Crystal record: In8Te2Se3S3 (Cm)

The starting structure is that of InSe (R3m), with 3/8 of the Se replaced by S and 1/4 of the Se replaced by Te in one ordered arrangement.

The geometry is from r2SCAN+D3(BJ) (VASP, 450 eV cutoff) under symmetry constraints. Single-point runs followed with the hybrid HSE06@PBE (GPAW). Values from rev-vdW-DF2 (VASP) follow a separate relaxation.

Computing times, on virtual CPUs of a shared Intel Xeon server
Method | k-points | One run
r2SCAN+D3(BJ) (VASP) | 6×6×2 | not given
r2SCAN+D3(BJ) (GPAW) | 6×6×2 | 42 min on 8 CPUs
rev-vdW-DF2 (VASP) | 6×6×2 | not given
mBJ (VASP) | 6×6×2 | not given
HSE06@PBE (GPAW) | 4×4×1 | 8.9 min on 6 CPUs
One run is the wall time to compute the 16-atom cell from scratch, at fixed geometry with those k-points, plus any analysis of its bands, orbitals and charges, which differs between methods.

Spin-orbit coupling is left out of the properties listed below, though the crystal holds Te. The formation energy's elemental references include the S8 molecule.

Property | r2SCAN+D3(BJ) | HSE06@PBE | rev-vdW-DF2
Band gap (eV) | 0.83 | 1.00 | 0.21
Formation energy (eV/atom) | −0.618 | n/a | −0.456
Volume per atom (Å³) | 30.04 | n/a | 30.30
Harmonic-mean electron mass (m_e) | 0.135 | n/a | n/a
Harmonic-mean hole mass (m_e) | 0.26 | n/a | n/a

In r2SCAN+D3(BJ) the gap is direct.

At 0 K, the machine-learned potential PET-OMat-S+D3(BJ) finds no imaginary vibration in a supercell of 32 atoms.

The crystal is monoclinic (Cm). Its primitive cell in extended XYZ format, in Å:
16
Lattice="0 -4.0493 0 -8.5616 2.0246 -0.0635 1.7537 0 -13.8533" pbc="T T T"
S -7.118 -2.025 -2.311
S -6.795 0 -5.716
S -6.33 -2.025 -9.134
Se -3.732 0 -2.772
Se -5.637 0 -12.638
Se -2.322 -2.025 -13.308
In -2.671 0 -0.382
In -8.463 -2.025 -0.139
In -2.336 -2.025 -3.734
In -8.114 0 -3.527
In -1.914 0 -7.29
In 0.84 0 -6.923
In -1.375 -2.025 -10.855
In -7.194 0 -10.459
Te -3.542 -2.025 -6.258
Te -3.023 0 -9.868